Trigonal MgH2CdO2Cl2 from first principles

MgH2CdO2Cl2 was modelled from CaH2CdO2Cl2 (P3m1) by replacing Ca by Mg.

Our DFT code relaxed the cell in r2SCAN, with our DFT code's soft PAW datasets, plane waves to 500 eV, Gaussian smearing of 0.02 eV. That geometry also served for RPA@r2SCAN (VASP). A copy was also relaxed with the hybrid HSE06 (VASP) and PBEsol (our DFT code).

Computing times, on virtual CPUs of a shared AMD EPYC server
Method | k-points | One run
r2SCAN (our DFT code) | 8×8×3 | 27 s on 1 CPU
PBEsol (our DFT code) | 8×8×3 | 15 s on 1 CPU
r2SCAN+D4 (our DFT code) | 8×8×3 | 43 s on 1 CPU
HSE06 (VASP) | 4×4×2 | not given
RPA@r2SCAN (VASP) | n/a | not given
One run is the wall time to compute the 8-atom cell from scratch, at fixed geometry with those k-points, plus any analysis of its bands, orbitals and charges, which differs between methods. Semilocal runs correct the energies, forces and stresses of HSE06 (VASP) for a coarse k-mesh, and a single run's time leaves them out. The RPA's time for a cell covers about twenty starts of its program, on the primitive cell and several k-meshes, which count as one run.

The RPA's numerical error is about 5 meV per atom in a crystal with a clear gap and 15 in one without, or at times three times that, so it doesn't resolve smaller differences. The HSE06 k-mesh is coarse, which can put its gap about 0.05 eV off.

The crystal is trigonal (P3m1). Its primitive cell in POSCAR format:
MgH2CdO2Cl2
1.0
3.5276 0 0
-1.7638 3.055 0
0 0 10.4451
H O Cl Mg Cd
2 2 2 1 1
Direct
0.6667 0.3333 0.1597
0.6667 0.3333 0.6752
0.6667 0.3333 0.0671
0.6667 0.3333 0.5825
0 0 0.3283
0.3333 0.6667 0.8443
0 0 0.9971
0.3333 0.6667 0.4955

Mg has 3 Cl at 2.59 and 3 O at 2.16 Å; Cd has 3 Cl at 2.68 and 3 O at 2.23 Å.

At 0 K, r2SCAN finds no imaginary vibration at the zone centre.

Property | r2SCAN | HSE06 | PBEsol | RPA@r2SCAN
Band gap (eV) | 3.71 | 4.54 | 3.03 | n/a
Formation energy (eV/atom) | −1.623 | −1.520 | −1.500 | −1.628
Volume per atom (Å³) | 14.07 | 14.38 | 13.77 | n/a
Mean static permittivity | 7.2 | n/a | 8.1 | n/a
Bulk modulus (GPa) | n/a | n/a | 42 | n/a
Harmonic-mean electron mass (m_e) | 0.417 | 0.413 | 0.376 | n/a

In r2SCAN the gap is nearly direct; the valence edge is mainly Cl p and O p. The cohesive energies that follow leave out zero-point motion and spin-orbit coupling. Auxiliary-field quantum Monte Carlo (AFQMC, in our DFT code with VASP) gives a cohesive energy of 3.61 ± 0.07 eV/atom at the r2SCAN geometry, while PBEsol gives 3.68, r2SCAN gives 3.58, Hartree-Fock gives 2.44 and the RPA on Hartree-Fock's orbitals gives 3.35.